CrVPt2Cd2 (Cm)

This crystal was built from CrFePt2Cd2 (R3m; itself made from MnPtSn by substitution) by replacing Fe by Mn, then replacing Mn by V.

The geometry is from PBE (420 eV cutoff) under symmetry constraints. Single-point runs followed with r2SCAN.

Computing times, on virtual CPUs of a shared Intel Xeon (Granite Rapids) server
Method | k-points | One run
PBE | 7×4×4 | 80 s on 16 CPUs
r2SCAN | 7×4×4 | 5.9 min on 4 CPUs
One run is the wall time to compute the 12-atom cell from scratch, at fixed geometry with those k-points, plus any analysis of its bands, orbitals and charges, which differs between methods.

The density of states is a broadened average over interpolated bands, and can be 20% or more from the value at the Fermi level itself. Bulk CrVPt2Cd2 was computed with one antiparallel order, which can lower its symmetry. At its relaxed geometry under PBE, the parallel order ends about 125 meV per magnetic atom higher, and no other order was tried.

Method | Formation energy (eV/atom) | Volume per atom (Å³) | Density of states within 0.4 eV of E_F (states/eV per atom)
PBE | 0.111 | 20.04 | 0.90
r2SCAN | n/a | n/a | 0.72

It has no band gap in PBE. The machine-learned potential PET-OMat-S has no result, as it relaxes the crystal to another structure.

In PBE it is unstable against its elements.

{"space_group": "Cm (No. 8)", "abc_angstrom": [7.703, 4.386, 7.606], "angles": [90, 110.65, 90], "sites": [["Cr", "2a", 0.0006, 0, 0.9999], ["V", "2a", 0.5016, 0, 0.502], ["Cd", "2a", 0.7424, 0, 0.2437], ["Cd", "2a", 0.2548, 0, 0.7512], ["Pt", "2a", 0.3719, 0, 0.1332], ["Pt", "2a", 0.8788, 0, 0.6201]]}